Computed properties of Mg2Co2Ga (Immm)

Mg2Co2Ga was derived from Mg2Pd2Ga (Immm) by replacing Pd by Co.

PBEsol: plane-wave DFT (VASP), gave the structure
PET-OMat-S: machine-learned potential, relaxed for itself
r2SCAN: meta-GGA DFT (VASP), relaxed for itself

Computing times, on virtual CPUs of a shared Intel Xeon server
Method | k-points | One run
PBEsol (VASP) | 12×12×12 | not given
r2SCAN (VASP) | 12×12×12 | not given
PET-OMat-S | n/a | under 1 s on 1 CPU
PBEsol+DMFT (w2dynamics) | 10×10×10 | 4.5 min on 8 CPUs
One run is the wall time to compute the 5-atom cell from scratch, at fixed geometry with those k-points, plus any analysis of its bands, orbitals and charges, which differs between methods. DMFT's k-points and times are for primitive cells, which can have fewer atoms, and one run covers its bands and all the iterations of its loop.

The density of states is a broadened average over interpolated bands, and can be 20% or more from the value at the Fermi level itself. Bulk Mg2Co2Ga was computed with parallel spins. At its relaxed geometry under PBEsol, the lower of two antiparallel starts ends within 15 meV per magnetic atom, so the true order is left open.

Property | PBEsol | PET-OMat-S | r2SCAN
Formation energy (eV/atom) | −0.077 | −0.081 | n/a
Spin moment per atom (μB) | 0.21 | n/a | 0.34
Volume per atom (Å³) | 14.90 | 15.38 | n/a
Bulk modulus (GPa) | n/a | 87 | n/a
Density of states at E_F (states/eV per atom) | 0.59 | n/a | 0.56

It has no band gap in PBEsol, and the states at the Fermi level are mainly Co d. Dynamical mean-field theory (PBEsol+DMFT in w2dynamics; U = 7.3 eV and J = 0.88 eV on Co d) describes the paramagnet at 600 K. Such results depend on U and J. The paramagnet is a Fermi liquid. It has a mass enhancement of 1.8 and no large unscreened d moment.

At 0 K, PET-OMat-S finds no imaginary vibration in a supercell of 40 atoms.

{"space_group": "Immm (No. 71)", "abc_angstrom": [3.84, 4.944, 7.849], "angles": [90, 90, 90], "sites": [["Mg", "4i", 0, 0, 0.2997], ["Ga", "2b", 0.5, 0, 0], ["Co", "4g", 0, 0.2723, 0]]}